Relaxed structures: HfN

One point defect at a time was put into HfN: N vacancy; Hf vacancy; N interstitial. The perfect cell has 32 atoms. Its lattice was held, and the atoms relaxed.

A neutral N interstitial in HfN (Fm-3m), 32-atom cell, relaxed in PBEsol (Quantum ESPRESSO):
{"group": "I-43m", "cell": {"a": 8.994}, "sites": [["Hf", "8c", 0.1265, 0.1265, 0.1265], ["Hf", "24g", 0.1212, 0.3748, 0.3748], ["N", "2a", 0, 0, 0], ["N", "8c", 0.1453, 0.1453, 0.8547], ["N", "24g", 0.1245, 0.1245, 0.3711]]}
